Relaxed structures: In3Se2S

In In3Se2S, one Se atom in 12 (site 1 of 4) was replaced by P, As or I. All runs used one cell of 36 atoms, in which the atoms and the lattice relaxed.

In3Se2S (P3m1), relaxed in rVV10:
{"group": "P3m1", "cell": {"a": 4.065, "c": 24.669}, "sites": [["In", "1a", 0, 0, 0.0092], ["In", "1a", 0, 0, 0.8941], ["In", "1b", "1/3", "2/3", 0.212], ["In", "1b", "1/3", "2/3", 0.3271], ["In", "1c", "2/3", "1/3", 0.5531], ["In", "1c", "2/3", "1/3", 0.668], ["S", "1a", 0, 0, 0.167], ["S", "1c", "2/3", "1/3", 0.054], ["Se", "1a", 0, 0, 0.3802], ["Se", "1b", "1/3", "2/3", 0.5], ["Se", "1b", "1/3", "2/3", 0.7211], ["Se", "1c", "2/3", "1/3", 0.841]]}

In3Se2S (P3m1), relaxed in r2SCAN+D4:
{"group": "P3m1", "cell": {"a": 3.98, "c": 25.093}, "sites": [["In", "1a", 0, 0, 0.0071], ["In", "1a", 0, 0, 0.8958], ["In", "1b", "1/3", "2/3", 0.2141], ["In", "1b", "1/3", "2/3", 0.3254], ["In", "1c", "2/3", "1/3", 0.5551], ["In", "1c", "2/3", "1/3", 0.6661], ["S", "1a", 0, 0, 0.1702], ["S", "1c", "2/3", "1/3", 0.0509], ["Se", "1a", 0, 0, 0.3767], ["Se", "1b", "1/3", "2/3", 0.5037], ["Se", "1b", "1/3", "2/3", 0.7174], ["Se", "1c", "2/3", "1/3", 0.8445]]}

P substituting for Se (site 1 of 4) in In3Se2S (P3m1), 1 in 12, spin-polarized, relaxed in r2SCAN+D3(BJ):
{"group": "P31m", "cell": {"a": 6.913, "c": 24.569}, "sites": [["In", "1a", 0, 0, 0.0091], ["In", "1a", 0, 0, 0.8955], ["In", "2b", "1/3", "2/3", 0.0092], ["In", "2b", "1/3", "2/3", 0.8956], ["In", "3c", 0, 0.3209, 0.3306], ["In", "3c", 0, 0.3341, 0.2165], ["In", "3c", 0, 0.6663, 0.5505], ["In", "3c", 0, 0.6666, 0.6639], ["P", "1a", 0, 0, 0.377], ["S", "1a", 0, 0, 0.1719], ["S", "2b", "1/3", "2/3", 0.1716], ["S", "3c", 0, 0.6668, 0.0534], ["Se", "2b", "1/3", "2/3", 0.3779], ["Se", "3c", 0, 0.3323, 0.4986], ["Se", "3c", 0, 0.3333, 0.7159], ["Se", "3c", 0, 0.6667, 0.8435]]}

P substituting for Se (site 1 of 4) in In3Se2S (P3m1), 1 in 12, spin-polarized, relaxed in rVV10 (doubtful):
{"group": "P31m", "cell": {"a": 7.062, "c": 24.41}, "sites": [["In", "1a", 0, 0, 0.1061], ["In", "1a", 0, 0, 0.9897], ["In", "2b", "1/3", "2/3", 0.106], ["In", "2b", "1/3", "2/3", 0.9896], ["In", "3c", 0, 0.3333, 0.3339], ["In", "3c", 0, 0.3339, 0.4501], ["In", "3c", 0, 0.6662, 0.7855], ["In", "3c", 0, 0.6822, 0.6685], ["P", "1a", 0, 0, 0.6197], ["S", "1a", 0, 0, 0.831], ["S", "2b", "1/3", "2/3", 0.8311], ["S", "3c", 0, 0.3332, 0.9447], ["Se", "2b", "1/3", "2/3", 0.6206], ["Se", "3c", 0, 0.3334, 0.1595], ["Se", "3c", 0, 0.6666, 0.2805], ["Se", "3c", 0, 0.6679, 0.5034]]}

P substituting for Se (site 1 of 4) in In3Se2S (P3m1), 1 in 12, spin-polarized, relaxed in r2SCAN+D4:
{"group": "P31m", "cell": {"a": 6.917, "c": 24.817}, "sites": [["In", "1a", 0, 0, 0.1042], ["In", "1a", 0, 0, 0.9916], ["In", "2b", "1/3", "2/3", 0.104], ["In", "2b", "1/3", "2/3", 0.9915], ["In", "3c", 0, 0.3337, 0.3358], ["In", "3c", 0, 0.3339, 0.4481], ["In", "3c", 0, 0.6649, 0.7838], ["In", "3c", 0, 0.6704, 0.6706], ["P", "1a", 0, 0, 0.6291], ["S", "1a", 0, 0, 0.8272], ["S", "2b", "1/3", "2/3", 0.8286], ["S", "3c", 0, 0.3331, 0.9477], ["Se", "2b", "1/3", "2/3", 0.6214], ["Se", "3c", 0, 0.3334, 0.1557], ["Se", "3c", 0, 0.6669, 0.2842], ["Se", "3c", 0, 0.6679, 0.4996]]}

As substituting for Se (site 1 of 4) in In3Se2S (P3m1), 1 in 12, spin-polarized, relaxed in r2SCAN+D3(BJ):
{"group": "P31m", "cell": {"a": 6.926, "c": 24.565}, "sites": [["As", "1a", 0, 0, 0.6192], ["In", "1a", 0, 0, 0.1049], ["In", "1a", 0, 0, 0.9913], ["In", "2b", "1/3", "2/3", 0.1048], ["In", "2b", "1/3", "2/3", 0.9912], ["In", "3c", 0, 0.3333, 0.3357], ["In", "3c", 0, 0.3336, 0.4491], ["In", "3c", 0, 0.6655, 0.784], ["In", "3c", 0, 0.6749, 0.67], ["S", "1a", 0, 0, 0.8281], ["S", "2b", "1/3", "2/3", 0.8288], ["S", "3c", 0, 0.3332, 0.9471], ["Se", "2b", "1/3", "2/3", 0.6222], ["Se", "3c", 0, 0.3334, 0.1568], ["Se", "3c", 0, 0.6666, 0.2838], ["Se", "3c", 0, 0.6676, 0.5009]]}

As substituting for Se (site 1 of 4) in In3Se2S (P3m1), 1 in 12, spin-polarized, relaxed in rVV10:
{"group": "P31m", "cell": {"a": 7.078, "c": 24.419}, "sites": [["As", "1a", 0, 0, 0.616], ["In", "1a", 0, 0, 0.1062], ["In", "1a", 0, 0, 0.9899], ["In", "2b", "1/3", "2/3", 0.1061], ["In", "2b", "1/3", "2/3", 0.9898], ["In", "3c", 0, 0.3332, 0.3334], ["In", "3c", 0, 0.3336, 0.4495], ["In", "3c", 0, 0.6658, 0.7864], ["In", "3c", 0, 0.6772, 0.6695], ["S", "1a", 0, 0, 0.8314], ["S", "2b", "1/3", "2/3", 0.8319], ["S", "3c", 0, 0.3332, 0.9451], ["Se", "2b", "1/3", "2/3", 0.6209], ["Se", "3c", 0, 0.3334, 0.1594], ["Se", "3c", 0, 0.6665, 0.2803], ["Se", "3c", 0, 0.6679, 0.5027]]}

As substituting for Se (site 1 of 4) in In3Se2S (P3m1), 1 in 12, spin-polarized, relaxed in r2SCAN+D4:
{"group": "P31m", "cell": {"a": 6.936, "c": 24.7}, "sites": [["As", "1a", 0, 0, 0.62], ["In", "1a", 0, 0, 0.1045], ["In", "1a", 0, 0, 0.9914], ["In", "2b", "1/3", "2/3", 0.1045], ["In", "2b", "1/3", "2/3", 0.9913], ["In", "3c", 0, 0.3333, 0.336], ["In", "3c", 0, 0.3336, 0.4489], ["In", "3c", 0, 0.6655, 0.7838], ["In", "3c", 0, 0.6746, 0.6702], ["S", "1a", 0, 0, 0.8275], ["S", "2b", "1/3", "2/3", 0.8283], ["S", "3c", 0, 0.3332, 0.9476], ["Se", "2b", "1/3", "2/3", 0.6227], ["Se", "3c", 0, 0.3334, 0.1561], ["Se", "3c", 0, 0.6666, 0.2845], ["Se", "3c", 0, 0.6676, 0.5004]]}

I substituting for Se (site 1 of 4) in In3Se2S (P3m1), 1 in 12, relaxed in r2SCAN+D3(BJ):
{"group": "P31m", "cell": {"a": 6.94, "c": 25.054}, "sites": [["I", "1a", 0, 0, 0.3773], ["In", "1a", 0, 0, 0.0065], ["In", "1a", 0, 0, 0.895], ["In", "2b", "1/3", "2/3", 0.0065], ["In", "2b", "1/3", "2/3", 0.895], ["In", "3c", 0, 0.336, 0.2096], ["In", "3c", 0, 0.3801, 0.3205], ["In", "3c", 0, 0.6668, 0.6692], ["In", "3c", 0, 0.6672, 0.5579], ["S", "1a", 0, 0, 0.1699], ["S", "2b", "1/3", "2/3", 0.1678], ["S", "3c", 0, 0.6668, 0.0499], ["Se", "2b", "1/3", "2/3", 0.38], ["Se", "3c", 0, 0.3334, 0.7196], ["Se", "3c", 0, 0.3338, 0.5067], ["Se", "3c", 0, 0.6667, 0.8443]]}

I substituting for Se (site 1 of 4) in In3Se2S (P3m1), 1 in 12, relaxed in rVV10:
{"group": "P31m", "cell": {"a": 7.097, "c": 24.838}, "sites": [["I", "1a", 0, 0, 0.377], ["In", "1a", 0, 0, 0.0081], ["In", "1a", 0, 0, 0.8937], ["In", "2b", "1/3", "2/3", 0.008], ["In", "2b", "1/3", "2/3", 0.8936], ["In", "3c", 0, 0.3368, 0.2078], ["In", "3c", 0, 0.3857, 0.3223], ["In", "3c", 0, 0.6667, 0.6706], ["In", "3c", 0, 0.6672, 0.5563], ["S", "1a", 0, 0, 0.1684], ["S", "2b", "1/3", "2/3", 0.1649], ["S", "3c", 0, 0.6668, 0.0522], ["Se", "2b", "1/3", "2/3", 0.3848], ["Se", "3c", 0, 0.3333, 0.7224], ["Se", "3c", 0, 0.3338, 0.5038], ["Se", "3c", 0, 0.6667, 0.8416]]}

I substituting for Se (site 1 of 4) in In3Se2S (P3m1), 1 in 12, relaxed in r2SCAN+D4:
{"group": "P31m", "cell": {"a": 6.952, "c": 25.194}, "sites": [["I", "1a", 0, 0, 0.3766], ["In", "1a", 0, 0, 0.0064], ["In", "1a", 0, 0, 0.8953], ["In", "2b", "1/3", "2/3", 0.0063], ["In", "2b", "1/3", "2/3", 0.8953], ["In", "3c", 0, 0.3361, 0.2098], ["In", "3c", 0, 0.3803, 0.3201], ["In", "3c", 0, 0.6668, 0.669], ["In", "3c", 0, 0.6672, 0.5582], ["S", "1a", 0, 0, 0.1704], ["S", "2b", "1/3", "2/3", 0.1683], ["S", "3c", 0, 0.6667, 0.0494], ["Se", "2b", "1/3", "2/3", 0.3792], ["Se", "3c", 0, 0.3334, 0.7191], ["Se", "3c", 0, 0.3338, 0.5073], ["Se", "3c", 0, 0.6667, 0.845]]}
